Relaxed structures: PbSe

Biaxial strain was applied to PbSe in the (110) plane. Positive strain is tensile. The atoms and the rest of the lattice relaxed, so that the only stress is the imposed one.

PbSe (Fm-3m), relaxed in vdW-DF2 (VASP):
{"group": "Fm-3m", "cell": {"a": 6.41}, "sites": [["Pb", "4a", 0, 0, 0], ["Se", "4b", 0, 0, 0.5]]}

PbSe (Fm-3m), relaxed in HSE12 (our DFT code):
{"group": "Fm-3m", "cell": {"a": 6.167}, "sites": [["Pb", "4a", 0, 0, 0], ["Se", "4b", 0, 0, 0.5]]}

PbSe (Fm-3m), -2.4% biaxial strain in the (110) plane, relaxed in PBEsol (VASP):
{"group": "Immm", "cell": {"a": 4.212, "b": 4.395, "c": 5.956}, "sites": [["Pb", "2a", 0, 0, 0], ["Se", "2c", 0, 0, 0.5]]}

PbSe (Fm-3m), -2.4% biaxial strain in the (110) plane, relaxed in vdW-DF2 (VASP):
{"group": "Immm", "cell": {"a": 4.423, "b": 4.614, "c": 6.256}, "sites": [["Pb", "2a", 0, 0, 0], ["Se", "2c", 0, 0, 0.5]]}

PbSe (Fm-3m), -2.4% biaxial strain in the (110) plane, relaxed in LDA (our DFT code):
{"group": "Immm", "cell": {"a": 4.168, "b": 4.35, "c": 5.895}, "sites": [["Pb", "2a", 0, 0, 0], ["Se", "2c", 0, 0, 0.5]]}

PbSe (Fm-3m), -2.4% biaxial strain in the (110) plane, relaxed in r2SCAN (our DFT code):
{"group": "Immm", "cell": {"a": 4.263, "b": 4.448, "c": 6.029}, "sites": [["Pb", "2a", 0, 0, 0], ["Se", "2c", 0, 0, 0.5]]}

PbSe (Fm-3m), -2.4% biaxial strain in the (110) plane, relaxed in HSE12 (our DFT code):
{"group": "Immm", "cell": {"a": 4.256, "b": 4.432, "c": 6.019}, "sites": [["Pb", "2a", 0, 0, 0], ["Se", "2c", 0, 0, 0.5]]}

PbSe (Fm-3m), -2.4% biaxial strain in the (110) plane, relaxed in HSE06 (our DFT code):
{"group": "Immm", "cell": {"a": 4.26, "b": 4.437, "c": 6.024}, "sites": [["Pb", "2a", 0, 0, 0], ["Se", "2c", 0, 0, 0.5]]}

PbSe (Fm-3m), -1.2% biaxial strain in the (110) plane, relaxed in PBEsol (VASP):
{"group": "Immm", "cell": {"a": 4.264, "b": 4.354, "c": 6.03}, "sites": [["Pb", "2a", 0, 0, 0], ["Se", "2c", 0, 0, 0.5]]}

PbSe (Fm-3m), -1.2% biaxial strain in the (110) plane, relaxed in vdW-DF2 (VASP):
{"group": "Immm", "cell": {"a": 4.478, "b": 4.572, "c": 6.332}, "sites": [["Pb", "2a", 0, 0, 0], ["Se", "2c", 0, 0, 0.5]]}

PbSe (Fm-3m), -1.2% biaxial strain in the (110) plane, relaxed in LDA (our DFT code):
{"group": "Immm", "cell": {"a": 4.22, "b": 4.31, "c": 5.968}, "sites": [["Pb", "2a", 0, 0, 0], ["Se", "2c", 0, 0, 0.5]]}

PbSe (Fm-3m), -1.2% biaxial strain in the (110) plane, relaxed in r2SCAN (our DFT code):
{"group": "Immm", "cell": {"a": 4.316, "b": 4.408, "c": 6.103}, "sites": [["Pb", "2a", 0, 0, 0], ["Se", "2c", 0, 0, 0.5]]}

PbSe (Fm-3m), -1.2% biaxial strain in the (110) plane, relaxed in HSE12 (our DFT code):
{"group": "Immm", "cell": {"a": 4.308, "b": 4.4, "c": 6.093}, "sites": [["Pb", "2a", 0, 0, 0], ["Se", "2c", 0, 0, 0.5]]}

PbSe (Fm-3m), -1.2% biaxial strain in the (110) plane, relaxed in HSE06 (our DFT code):
{"group": "Immm", "cell": {"a": 4.312, "b": 4.404, "c": 6.098}, "sites": [["Pb", "2a", 0, 0, 0], ["Se", "2c", 0, 0, 0.5]]}

PbSe (Fm-3m), +1.2% biaxial strain in the (110) plane, relaxed in PBEsol (VASP):
{"group": "Immm", "cell": {"a": 4.278, "b": 4.367, "c": 6.176}, "sites": [["Pb", "2a", 0, 0, 0], ["Se", "2c", 0, 0, 0.5]]}

PbSe (Fm-3m), +1.2% biaxial strain in the (110) plane, relaxed in vdW-DF2 (VASP):
{"group": "Immm", "cell": {"a": 4.494, "b": 4.587, "c": 6.486}, "sites": [["Pb", "2a", 0, 0, 0], ["Se", "2c", 0, 0, 0.5]]}

PbSe (Fm-3m), +1.2% biaxial strain in the (110) plane, relaxed in LDA (our DFT code):
{"group": "Immm", "cell": {"a": 4.233, "b": 4.322, "c": 6.113}, "sites": [["Pb", "2a", 0, 0, 0], ["Se", "2c", 0, 0, 0.5]]}

PbSe (Fm-3m), +1.2% biaxial strain in the (110) plane, relaxed in r2SCAN (our DFT code):
{"group": "Immm", "cell": {"a": 4.33, "b": 4.421, "c": 6.252}, "sites": [["Pb", "2a", 0, 0, 0], ["Se", "2c", 0, 0, 0.5]]}

PbSe (Fm-3m), +1.2% biaxial strain in the (110) plane, relaxed in HSE12 (our DFT code):
{"group": "Immm", "cell": {"a": 4.323, "b": 4.413, "c": 6.241}, "sites": [["Pb", "2a", 0, 0, 0], ["Se", "2c", 0, 0, 0.5]]}

PbSe (Fm-3m), +1.2% biaxial strain in the (110) plane, relaxed in HSE06 (our DFT code):
{"group": "Immm", "cell": {"a": 4.327, "b": 4.417, "c": 6.246}, "sites": [["Pb", "2a", 0, 0, 0], ["Se", "2c", 0, 0, 0.5]]}

PbSe (Fm-3m), +2.4% biaxial strain in the (110) plane, relaxed in PBEsol (VASP):
{"group": "Immm", "cell": {"a": 4.241, "b": 4.419, "c": 6.249}, "sites": [["Pb", "2a", 0, 0, 0], ["Se", "2c", 0, 0, 0.5]]}

PbSe (Fm-3m), +2.4% biaxial strain in the (110) plane, relaxed in vdW-DF2 (VASP):
{"group": "Immm", "cell": {"a": 4.457, "b": 4.641, "c": 6.563}, "sites": [["Pb", "2a", 0, 0, 0], ["Se", "2c", 0, 0, 0.5]]}

PbSe (Fm-3m), +2.4% biaxial strain in the (110) plane, relaxed in LDA (our DFT code):
{"group": "Immm", "cell": {"a": 4.196, "b": 4.373, "c": 6.185}, "sites": [["Pb", "2a", 0, 0, 0], ["Se", "2c", 0, 0, 0.5]]}

PbSe (Fm-3m), +2.4% biaxial strain in the (110) plane, relaxed in r2SCAN (our DFT code):
{"group": "Immm", "cell": {"a": 4.294, "b": 4.473, "c": 6.326}, "sites": [["Pb", "2a", 0, 0, 0], ["Se", "2c", 0, 0, 0.5]]}

PbSe (Fm-3m), +2.4% biaxial strain in the (110) plane, relaxed in HSE12 (our DFT code):
{"group": "Immm", "cell": {"a": 4.287, "b": 4.465, "c": 6.315}, "sites": [["Pb", "2a", 0, 0, 0], ["Se", "2c", 0, 0, 0.5]]}

PbSe (Fm-3m), +2.4% biaxial strain in the (110) plane, relaxed in HSE06 (our DFT code):
{"group": "Immm", "cell": {"a": 4.291, "b": 4.469, "c": 6.321}, "sites": [["Pb", "2a", 0, 0, 0], ["Se", "2c", 0, 0, 0.5]]}

PbSe (Fm-3m), +2.4% biaxial strain in the (110) plane, other dimensions held, relaxed in PBEsol (VASP):
{"group": "Immm", "cell": {"a": 4.315, "b": 4.419, "c": 6.249}, "sites": [["Pb", "2a", 0, 0, 0], ["Se", "2c", 0, 0, 0.5]]}

PbSe (Fm-3m), +2.4% biaxial strain in the (110) plane, other dimensions held, relaxed in vdW-DF2 (VASP):
{"group": "Immm", "cell": {"a": 4.532, "b": 4.641, "c": 6.563}, "sites": [["Pb", "2a", 0, 0, 0], ["Se", "2c", 0, 0, 0.5]]}

PbSe (Fm-3m), +2.4% biaxial strain in the (110) plane, other dimensions held, relaxed in LDA (our DFT code):
{"group": "Immm", "cell": {"a": 4.271, "b": 4.373, "c": 6.185}, "sites": [["Pb", "2a", 0, 0, 0], ["Se", "2c", 0, 0, 0.5]]}

PbSe (Fm-3m), +2.4% biaxial strain in the (110) plane, other dimensions held, relaxed in r2SCAN (our DFT code):
{"group": "Immm", "cell": {"a": 4.368, "b": 4.473, "c": 6.326}, "sites": [["Pb", "2a", 0, 0, 0], ["Se", "2c", 0, 0, 0.5]]}

PbSe (Fm-3m), +2.4% biaxial strain in the (110) plane, other dimensions held, relaxed in HSE12 (our DFT code):
{"group": "Immm", "cell": {"a": 4.361, "b": 4.465, "c": 6.315}, "sites": [["Pb", "2a", 0, 0, 0], ["Se", "2c", 0, 0, 0.5]]}

PbSe (Fm-3m), +2.4% biaxial strain in the (110) plane, other dimensions held, relaxed in HSE06 (our DFT code):
{"group": "Immm", "cell": {"a": 4.365, "b": 4.469, "c": 6.321}, "sites": [["Pb", "2a", 0, 0, 0], ["Se", "2c", 0, 0, 0.5]]}
